Relaxed structures: InGa4P2As3

Biaxial strain was applied to InGa4P2As3 in the (0001) plane. Positive strain is tensile. Indices refer to the conventional cell of the ordered crystal (R3m). The atoms and the rest of the lattice relaxed, so that the only stress is the imposed one.

InGa4P2As3 (R3m), relaxed in r2SCAN+rVV10+SOC:
{"group": "R3m", "cell": {"a": 3.995, "c": 49.011}, "sites": [["As", "3a", 0, 0, 0.2524], ["As", "3a", 0, 0, 0.4484], ["As", "3a", 0, 0, 0.6522], ["Ga", "3a", 0, 0, 0.0023], ["Ga", "3a", 0, 0, 0.3985], ["Ga", "3a", 0, 0, 0.6024], ["Ga", "3a", 0, 0, 0.7983], ["In", "3a", 0, 0, 0.1989], ["P", "3a", 0, 0, 0.0503], ["P", "3a", 0, 0, 0.8462]]}

InGa4P2As3 (R3m), relaxed in r2SCANh:
{"group": "R3m", "cell": {"a": 4.001, "c": 49.098}, "sites": [["As", "3a", 0, 0, 0.2524], ["As", "3a", 0, 0, 0.4484], ["As", "3a", 0, 0, 0.6522], ["Ga", "3a", 0, 0, 0.0022], ["Ga", "3a", 0, 0, 0.3985], ["Ga", "3a", 0, 0, 0.6024], ["Ga", "3a", 0, 0, 0.7984], ["In", "3a", 0, 0, 0.1988], ["P", "3a", 0, 0, 0.0503], ["P", "3a", 0, 0, 0.8462]]}

InGa4P2As3 (R3m), -2.4% biaxial strain in the (0001) plane, relaxed in HSE06:
{"group": "R3m", "cell": {"a": 3.921, "c": 49.84}, "sites": [["As", "3a", 0, 0, 0.3481], ["As", "3a", 0, 0, 0.5519], ["As", "3a", 0, 0, 0.748], ["Ga", "3a", 0, 0, 0.2013], ["Ga", "3a", 0, 0, 0.3973], ["Ga", "3a", 0, 0, 0.6012], ["Ga", "3a", 0, 0, 0.9974], ["In", "3a", 0, 0, 0.8007], ["P", "3a", 0, 0, 0.1541], ["P", "3a", 0, 0, 0.9499]]}

InGa4P2As3 (R3m), -2.4% biaxial strain in the (0001) plane, relaxed in PBEsol:
{"group": "R3m", "cell": {"a": 3.905, "c": 49.647}, "sites": [["As", "3a", 0, 0, 0.348], ["As", "3a", 0, 0, 0.552], ["As", "3a", 0, 0, 0.7479], ["Ga", "3a", 0, 0, 0.2014], ["Ga", "3a", 0, 0, 0.3972], ["Ga", "3a", 0, 0, 0.6013], ["Ga", "3a", 0, 0, 0.9973], ["In", "3a", 0, 0, 0.8007], ["P", "3a", 0, 0, 0.1543], ["P", "3a", 0, 0, 0.9499]]}

InGa4P2As3 (R3m), -2.4% biaxial strain in the (0001) plane, relaxed in r2SCAN:
{"group": "R3m", "cell": {"a": 3.914, "c": 49.734}, "sites": [["As", "3a", 0, 0, 0.348], ["As", "3a", 0, 0, 0.552], ["As", "3a", 0, 0, 0.7478], ["Ga", "3a", 0, 0, 0.2014], ["Ga", "3a", 0, 0, 0.3972], ["Ga", "3a", 0, 0, 0.6013], ["Ga", "3a", 0, 0, 0.9974], ["In", "3a", 0, 0, 0.8007], ["P", "3a", 0, 0, 0.1543], ["P", "3a", 0, 0, 0.9499]]}

InGa4P2As3 (R3m), -2.4% biaxial strain in the (0001) plane, relaxed in r2SCAN+rVV10+SOC:
{"group": "R3m", "cell": {"a": 3.899, "c": 49.585}, "sites": [["As", "3a", 0, 0, 0.2522], ["As", "3a", 0, 0, 0.4479], ["As", "3a", 0, 0, 0.652], ["Ga", "3a", 0, 0, 0.0026], ["Ga", "3a", 0, 0, 0.3987], ["Ga", "3a", 0, 0, 0.6029], ["Ga", "3a", 0, 0, 0.7986], ["In", "3a", 0, 0, 0.1994], ["P", "3a", 0, 0, 0.0501], ["P", "3a", 0, 0, 0.8457]]}

InGa4P2As3 (R3m), -2.4% biaxial strain in the (0001) plane, relaxed in r2SCANh:
{"group": "R3m", "cell": {"a": 3.905, "c": 49.654}, "sites": [["As", "3a", 0, 0, 0.2521], ["As", "3a", 0, 0, 0.448], ["As", "3a", 0, 0, 0.6519], ["Ga", "3a", 0, 0, 0.0026], ["Ga", "3a", 0, 0, 0.3988], ["Ga", "3a", 0, 0, 0.6028], ["Ga", "3a", 0, 0, 0.7986], ["In", "3a", 0, 0, 0.1994], ["P", "3a", 0, 0, 0.0501], ["P", "3a", 0, 0, 0.8457]]}

InGa4P2As3 (R3m), -1.2% biaxial strain in the (0001) plane, relaxed in HSE06:
{"group": "R3m", "cell": {"a": 3.969, "c": 49.554}, "sites": [["As", "3a", 0, 0, 0.2521], ["As", "3a", 0, 0, 0.4483], ["As", "3a", 0, 0, 0.6521], ["Ga", "3a", 0, 0, 0.0024], ["Ga", "3a", 0, 0, 0.3987], ["Ga", "3a", 0, 0, 0.6025], ["Ga", "3a", 0, 0, 0.7986], ["In", "3a", 0, 0, 0.199], ["P", "3a", 0, 0, 0.0502], ["P", "3a", 0, 0, 0.8461]]}

InGa4P2As3 (R3m), -1.2% biaxial strain in the (0001) plane, relaxed in PBEsol:
{"group": "R3m", "cell": {"a": 3.953, "c": 49.342}, "sites": [["As", "3a", 0, 0, 0.2522], ["As", "3a", 0, 0, 0.4482], ["As", "3a", 0, 0, 0.6521], ["Ga", "3a", 0, 0, 0.0025], ["Ga", "3a", 0, 0, 0.3986], ["Ga", "3a", 0, 0, 0.6026], ["Ga", "3a", 0, 0, 0.7985], ["In", "3a", 0, 0, 0.1991], ["P", "3a", 0, 0, 0.0502], ["P", "3a", 0, 0, 0.846]]}

InGa4P2As3 (R3m), -1.2% biaxial strain in the (0001) plane, relaxed in r2SCAN:
{"group": "R3m", "cell": {"a": 3.962, "c": 49.452}, "sites": [["As", "3a", 0, 0, 0.2523], ["As", "3a", 0, 0, 0.4482], ["As", "3a", 0, 0, 0.6521], ["Ga", "3a", 0, 0, 0.0024], ["Ga", "3a", 0, 0, 0.3986], ["Ga", "3a", 0, 0, 0.6026], ["Ga", "3a", 0, 0, 0.7985], ["In", "3a", 0, 0, 0.1991], ["P", "3a", 0, 0, 0.0502], ["P", "3a", 0, 0, 0.8459]]}

InGa4P2As3 (R3m), -1.2% biaxial strain in the (0001) plane, relaxed in r2SCAN+rVV10+SOC:
{"group": "R3m", "cell": {"a": 3.947, "c": 49.293}, "sites": [["As", "3a", 0, 0, 0.2523], ["As", "3a", 0, 0, 0.4482], ["As", "3a", 0, 0, 0.6521], ["Ga", "3a", 0, 0, 0.0024], ["Ga", "3a", 0, 0, 0.3986], ["Ga", "3a", 0, 0, 0.6026], ["Ga", "3a", 0, 0, 0.7984], ["In", "3a", 0, 0, 0.1991], ["P", "3a", 0, 0, 0.0502], ["P", "3a", 0, 0, 0.8459]]}

InGa4P2As3 (R3m), -1.2% biaxial strain in the (0001) plane, relaxed in r2SCANh:
{"group": "R3m", "cell": {"a": 3.953, "c": 49.37}, "sites": [["As", "3a", 0, 0, 0.2523], ["As", "3a", 0, 0, 0.4482], ["As", "3a", 0, 0, 0.6521], ["Ga", "3a", 0, 0, 0.0024], ["Ga", "3a", 0, 0, 0.3986], ["Ga", "3a", 0, 0, 0.6026], ["Ga", "3a", 0, 0, 0.7985], ["In", "3a", 0, 0, 0.1991], ["P", "3a", 0, 0, 0.0502], ["P", "3a", 0, 0, 0.846]]}

InGa4P2As3 (R3m), +1.2% biaxial strain in the (0001) plane, relaxed in HSE06:
{"group": "R3m", "cell": {"a": 4.066, "c": 49.018}, "sites": [["As", "3a", 0, 0, 0.3477], ["As", "3a", 0, 0, 0.5513], ["As", "3a", 0, 0, 0.7476], ["Ga", "3a", 0, 0, 0.2016], ["Ga", "3a", 0, 0, 0.3979], ["Ga", "3a", 0, 0, 0.6015], ["Ga", "3a", 0, 0, 0.9979], ["In", "3a", 0, 0, 0.8015], ["P", "3a", 0, 0, 0.1534], ["P", "3a", 0, 0, 0.9495]]}

InGa4P2As3 (R3m), +1.2% biaxial strain in the (0001) plane, relaxed in PBEsol:
{"group": "R3m", "cell": {"a": 4.049, "c": 48.771}, "sites": [["As", "3a", 0, 0, 0.2525], ["As", "3a", 0, 0, 0.4487], ["As", "3a", 0, 0, 0.6524], ["Ga", "3a", 0, 0, 0.0021], ["Ga", "3a", 0, 0, 0.3984], ["Ga", "3a", 0, 0, 0.6022], ["Ga", "3a", 0, 0, 0.7983], ["In", "3a", 0, 0, 0.1985], ["P", "3a", 0, 0, 0.0505], ["P", "3a", 0, 0, 0.8465]]}

InGa4P2As3 (R3m), +1.2% biaxial strain in the (0001) plane, relaxed in r2SCAN:
{"group": "R3m", "cell": {"a": 4.058, "c": 48.921}, "sites": [["As", "3a", 0, 0, 0.3476], ["As", "3a", 0, 0, 0.5514], ["As", "3a", 0, 0, 0.7475], ["Ga", "3a", 0, 0, 0.2017], ["Ga", "3a", 0, 0, 0.3978], ["Ga", "3a", 0, 0, 0.6016], ["Ga", "3a", 0, 0, 0.9979], ["In", "3a", 0, 0, 0.8014], ["P", "3a", 0, 0, 0.1536], ["P", "3a", 0, 0, 0.9496]]}

InGa4P2As3 (R3m), +1.2% biaxial strain in the (0001) plane, relaxed in r2SCAN+rVV10+SOC:
{"group": "R3m", "cell": {"a": 4.043, "c": 48.74}, "sites": [["As", "3a", 0, 0, 0.3476], ["As", "3a", 0, 0, 0.5514], ["As", "3a", 0, 0, 0.7475], ["Ga", "3a", 0, 0, 0.2017], ["Ga", "3a", 0, 0, 0.3978], ["Ga", "3a", 0, 0, 0.6016], ["Ga", "3a", 0, 0, 0.9979], ["In", "3a", 0, 0, 0.8014], ["P", "3a", 0, 0, 0.1536], ["P", "3a", 0, 0, 0.9495]]}

InGa4P2As3 (R3m), +1.2% biaxial strain in the (0001) plane, relaxed in r2SCANh:
{"group": "R3m", "cell": {"a": 4.049, "c": 48.837}, "sites": [["As", "3a", 0, 0, 0.3477], ["As", "3a", 0, 0, 0.5514], ["As", "3a", 0, 0, 0.7475], ["Ga", "3a", 0, 0, 0.2017], ["Ga", "3a", 0, 0, 0.3978], ["Ga", "3a", 0, 0, 0.6015], ["Ga", "3a", 0, 0, 0.9979], ["In", "3a", 0, 0, 0.8014], ["P", "3a", 0, 0, 0.1535], ["P", "3a", 0, 0, 0.9496]]}

InGa4P2As3 (R3m), +2.4% biaxial strain in the (0001) plane, relaxed in HSE06:
{"group": "R3m", "cell": {"a": 4.114, "c": 48.77}, "sites": [["As", "3a", 0, 0, 0.3476], ["As", "3a", 0, 0, 0.5511], ["As", "3a", 0, 0, 0.7475], ["Ga", "3a", 0, 0, 0.2017], ["Ga", "3a", 0, 0, 0.3981], ["Ga", "3a", 0, 0, 0.6016], ["Ga", "3a", 0, 0, 0.9981], ["In", "3a", 0, 0, 0.8017], ["P", "3a", 0, 0, 0.1532], ["P", "3a", 0, 0, 0.9494]]}

InGa4P2As3 (R3m), +2.4% biaxial strain in the (0001) plane, relaxed in PBEsol:
{"group": "R3m", "cell": {"a": 4.097, "c": 48.506}, "sites": [["As", "3a", 0, 0, 0.3475], ["As", "3a", 0, 0, 0.5511], ["As", "3a", 0, 0, 0.7474], ["Ga", "3a", 0, 0, 0.2018], ["Ga", "3a", 0, 0, 0.3981], ["Ga", "3a", 0, 0, 0.6017], ["Ga", "3a", 0, 0, 0.9981], ["In", "3a", 0, 0, 0.8017], ["P", "3a", 0, 0, 0.1533], ["P", "3a", 0, 0, 0.9494]]}

InGa4P2As3 (R3m), +2.4% biaxial strain in the (0001) plane, relaxed in r2SCAN:
{"group": "R3m", "cell": {"a": 4.106, "c": 48.672}, "sites": [["As", "3a", 0, 0, 0.3475], ["As", "3a", 0, 0, 0.5512], ["As", "3a", 0, 0, 0.7474], ["Ga", "3a", 0, 0, 0.2018], ["Ga", "3a", 0, 0, 0.398], ["Ga", "3a", 0, 0, 0.6016], ["Ga", "3a", 0, 0, 0.9981], ["In", "3a", 0, 0, 0.8017], ["P", "3a", 0, 0, 0.1534], ["P", "3a", 0, 0, 0.9495]]}

InGa4P2As3 (R3m), +2.4% biaxial strain in the (0001) plane, relaxed in r2SCAN+rVV10+SOC:
{"group": "R3m", "cell": {"a": 4.091, "c": 48.48}, "sites": [["As", "3a", 0, 0, 0.2526], ["As", "3a", 0, 0, 0.4488], ["As", "3a", 0, 0, 0.6525], ["Ga", "3a", 0, 0, 0.0019], ["Ga", "3a", 0, 0, 0.3983], ["Ga", "3a", 0, 0, 0.602], ["Ga", "3a", 0, 0, 0.7982], ["In", "3a", 0, 0, 0.1984], ["P", "3a", 0, 0, 0.0506], ["P", "3a", 0, 0, 0.8467]]}

InGa4P2As3 (R3m), +2.4% biaxial strain in the (0001) plane, relaxed in r2SCANh:
{"group": "R3m", "cell": {"a": 4.097, "c": 48.588}, "sites": [["As", "3a", 0, 0, 0.3476], ["As", "3a", 0, 0, 0.5512], ["As", "3a", 0, 0, 0.7474], ["Ga", "3a", 0, 0, 0.2018], ["Ga", "3a", 0, 0, 0.398], ["Ga", "3a", 0, 0, 0.6016], ["Ga", "3a", 0, 0, 0.9981], ["In", "3a", 0, 0, 0.8016], ["P", "3a", 0, 0, 0.1533], ["P", "3a", 0, 0, 0.9495]]}

InGa4P2As3 (R3m), +2.4% biaxial strain in the (0001) plane, other dimensions held, relaxed in HSE06:
{"group": "R3m", "cell": {"a": 4.114, "c": 49.28}, "sites": [["As", "3a", 0, 0, 0.3477], ["As", "3a", 0, 0, 0.5512], ["As", "3a", 0, 0, 0.7476], ["Ga", "3a", 0, 0, 0.2016], ["Ga", "3a", 0, 0, 0.3979], ["Ga", "3a", 0, 0, 0.6015], ["Ga", "3a", 0, 0, 0.998], ["In", "3a", 0, 0, 0.8016], ["P", "3a", 0, 0, 0.1533], ["P", "3a", 0, 0, 0.9495]]}

InGa4P2As3 (R3m), +2.4% biaxial strain in the (0001) plane, other dimensions held, relaxed in PBEsol:
{"group": "R3m", "cell": {"a": 4.097, "c": 49.051}, "sites": [["As", "3a", 0, 0, 0.3476], ["As", "3a", 0, 0, 0.5512], ["As", "3a", 0, 0, 0.7476], ["Ga", "3a", 0, 0, 0.2017], ["Ga", "3a", 0, 0, 0.3979], ["Ga", "3a", 0, 0, 0.6016], ["Ga", "3a", 0, 0, 0.9979], ["In", "3a", 0, 0, 0.8016], ["P", "3a", 0, 0, 0.1534], ["P", "3a", 0, 0, 0.9495]]}

InGa4P2As3 (R3m), +2.4% biaxial strain in the (0001) plane, other dimensions held, relaxed in r2SCAN:
{"group": "R3m", "cell": {"a": 4.106, "c": 49.181}, "sites": [["As", "3a", 0, 0, 0.3476], ["As", "3a", 0, 0, 0.5513], ["As", "3a", 0, 0, 0.7475], ["Ga", "3a", 0, 0, 0.2017], ["Ga", "3a", 0, 0, 0.3978], ["Ga", "3a", 0, 0, 0.6015], ["Ga", "3a", 0, 0, 0.998], ["In", "3a", 0, 0, 0.8016], ["P", "3a", 0, 0, 0.1535], ["P", "3a", 0, 0, 0.9496]]}

InGa4P2As3 (R3m), +2.4% biaxial strain in the (0001) plane, other dimensions held, relaxed in r2SCAN+rVV10+SOC:
{"group": "R3m", "cell": {"a": 4.091, "c": 49.011}, "sites": [["As", "3a", 0, 0, 0.2525], ["As", "3a", 0, 0, 0.4487], ["As", "3a", 0, 0, 0.6524], ["Ga", "3a", 0, 0, 0.002], ["Ga", "3a", 0, 0, 0.3984], ["Ga", "3a", 0, 0, 0.6021], ["Ga", "3a", 0, 0, 0.7983], ["In", "3a", 0, 0, 0.1985], ["P", "3a", 0, 0, 0.0505], ["P", "3a", 0, 0, 0.8465]]}

InGa4P2As3 (R3m), +2.4% biaxial strain in the (0001) plane, other dimensions held, relaxed in r2SCANh:
{"group": "R3m", "cell": {"a": 4.097, "c": 49.098}, "sites": [["As", "3a", 0, 0, 0.3476], ["As", "3a", 0, 0, 0.5513], ["As", "3a", 0, 0, 0.7475], ["Ga", "3a", 0, 0, 0.2016], ["Ga", "3a", 0, 0, 0.3979], ["Ga", "3a", 0, 0, 0.6015], ["Ga", "3a", 0, 0, 0.998], ["In", "3a", 0, 0, 0.8016], ["P", "3a", 0, 0, 0.1534], ["P", "3a", 0, 0, 0.9496]]}
